Relaxed structures: Nb4N5

The amount of P in Nb4N5 was varied, by putting it in place of one N atom (4-fold site) in cells of 36 and 9 atoms. In each cell the atoms and the lattice relaxed.

Nb4N5 (I4/m), relaxed in AM05 (Quantum ESPRESSO):
{"group": "I4/m", "cell": {"a": 6.824, "c": 4.258}, "sites": [["N", "2a", 0, 0, 0], ["N", "8h", 0.0926, 0.3052, 0.5], ["Nb", "8h", 0.1043, 0.285, 0]]}

Nb4N5 (I4/m), relaxed in r2SCAN+SOC (our DFT code):
{"group": "I4/m", "cell": {"a": 6.883, "c": 4.277}, "sites": [["N", "2a", 0, 0, 0], ["N", "8h", 0.0929, 0.3081, 0.5], ["Nb", "8h", 0.1049, 0.2833, 0]]}

Nb4N5 (I4/m), relaxed in HSE12 (our DFT code):
{"group": "I4/m", "cell": {"a": 6.824, "c": 4.251}, "sites": [["N", "2a", 0, 0, 0], ["N", "8h", 0.0918, 0.3084, 0.5], ["Nb", "8h", 0.1054, 0.2832, 0]]}

P substituting for N (4-fold site) in Nb4N5 (I4/m), 5% P, relaxed in r2SCAN (our DFT code):
{"group": "I4/m", "cell": {"a": 9.878, "c": 8.547}, "sites": [["N", "2b", 0, 0, 0.5], ["N", "4d", 0, 0.5, 0.25], ["N", "8h", 0.1005, 0.7054, 0.5], ["N", "8h", 0.1082, 0.6953, 0], ["N", "16i", 0.1109, 0.205, 0.253], ["Nb", "8h", 0.0884, 0.1929, 0.5], ["Nb", "8h", 0.0977, 0.2136, 0], ["Nb", "16i", 0.0877, 0.6924, 0.2455], ["P", "2a", 0, 0, 0]]}

P substituting for N (4-fold site) in Nb4N5 (I4/m), 5% P, relaxed in PBEsol (our DFT code):
{"group": "I4/m", "cell": {"a": 9.794, "c": 8.517}, "sites": [["N", "2b", 0, 0, 0.5], ["N", "4d", 0, 0.5, 0.25], ["N", "8h", 0.0978, 0.7034, 0.5], ["N", "8h", 0.1064, 0.6947, 0], ["N", "16i", 0.1102, 0.2035, 0.2522], ["Nb", "8h", 0.0907, 0.1936, 0.5], ["Nb", "8h", 0.0998, 0.2143, 0], ["Nb", "16i", 0.0882, 0.6934, 0.2463], ["P", "2a", 0, 0, 0]]}

P substituting for N (4-fold site) in Nb4N5 (I4/m), 5% P, relaxed in r2SCAN+SOC (our DFT code):
{"group": "I4/m", "cell": {"a": 9.879, "c": 8.547}, "sites": [["N", "2b", 0, 0, 0.5], ["N", "4d", 0, 0.5, 0.25], ["N", "8h", 0.1005, 0.7054, 0.5], ["N", "8h", 0.1081, 0.6953, 0], ["N", "16i", 0.1109, 0.205, 0.253], ["Nb", "8h", 0.0884, 0.1929, 0.5], ["Nb", "8h", 0.0977, 0.2134, 0], ["Nb", "16i", 0.0876, 0.6924, 0.2456], ["P", "2a", 0, 0, 0]]}

P substituting for N (4-fold site) in Nb4N5 (I4/m), 5% P, relaxed in HSE06 (our DFT code):
{"group": "I4/m", "cell": {"a": 9.813, "c": 8.5}, "sites": [["N", "2b", 0, 0, 0.5], ["N", "4d", 0, 0.5, 0.25], ["N", "8h", 0.1008, 0.7051, 0.5], ["N", "8h", 0.1083, 0.694, 0], ["N", "16i", 0.111, 0.2044, 0.2532], ["Nb", "8h", 0.0879, 0.1933, 0.5], ["Nb", "8h", 0.0972, 0.2137, 0], ["Nb", "16i", 0.0875, 0.6925, 0.2455], ["P", "2a", 0, 0, 0]]}

P substituting for N (4-fold site) in Nb4N5 (I4/m), 5% P, relaxed in HSE12 (our DFT code):
{"group": "I4/m", "cell": {"a": 9.801, "c": 8.483}, "sites": [["N", "2b", 0, 0, 0.5], ["N", "4d", 0, 0.5, 0.25], ["N", "8h", 0.1014, 0.7053, 0.5], ["N", "8h", 0.1089, 0.6939, 0], ["N", "16i", 0.1113, 0.2044, 0.2535], ["Nb", "8h", 0.0873, 0.193, 0.5], ["Nb", "8h", 0.0966, 0.2135, 0], ["Nb", "16i", 0.0874, 0.6925, 0.2454], ["P", "2a", 0, 0, 0]]}

P substituting for N (4-fold site) in Nb4N5 (I4/m), 20% P, relaxed in r2SCAN (our DFT code):
{"group": "I4/m", "cell": {"a": 7.255, "c": 4.29}, "sites": [["N", "8h", 0.1034, 0.6805, 0.5], ["Nb", "8h", 0.1188, 0.6907, 0], ["P", "2a", 0, 0, 0]]}

P substituting for N (4-fold site) in Nb4N5 (I4/m), 20% P, relaxed in PBEsol (our DFT code):
{"group": "I4/m", "cell": {"a": 7.189, "c": 4.271}, "sites": [["N", "8h", 0.1058, 0.313, 0.5], ["Nb", "8h", 0.1153, 0.3135, 0], ["P", "2a", 0, 0, 0]]}

P substituting for N (4-fold site) in Nb4N5 (I4/m), 20% P, relaxed in AM05 (Quantum ESPRESSO):
{"group": "I4/m", "cell": {"a": 7.182, "c": 4.268}, "sites": [["N", "8h", 0.1058, 0.3118, 0.5], ["Nb", "8h", 0.1143, 0.3139, 0], ["P", "2a", 0, 0, 0]]}

P substituting for N (4-fold site) in Nb4N5 (I4/m), 20% P, relaxed in r2SCAN+SOC (our DFT code):
{"group": "I4/m", "cell": {"a": 7.254, "c": 4.292}, "sites": [["N", "8h", 0.1036, 0.6802, 0.5], ["Nb", "8h", 0.1192, 0.6904, 0], ["P", "2a", 0, 0, 0]]}

P substituting for N (4-fold site) in Nb4N5 (I4/m), 20% P, relaxed in HSE06 (our DFT code):
{"group": "I4/m", "cell": {"a": 7.206, "c": 4.263}, "sites": [["N", "8h", 0.1029, 0.3183, 0.5], ["Nb", "8h", 0.1191, 0.3098, 0], ["P", "2a", 0, 0, 0]]}

P substituting for N (4-fold site) in Nb4N5 (I4/m), 20% P, relaxed in HSE12 (our DFT code):
{"group": "I4/m", "cell": {"a": 7.2, "c": 4.252}, "sites": [["N", "8h", 0.1017, 0.6811, 0.5], ["Nb", "8h", 0.1197, 0.6915, 0], ["P", "2a", 0, 0, 0]]}
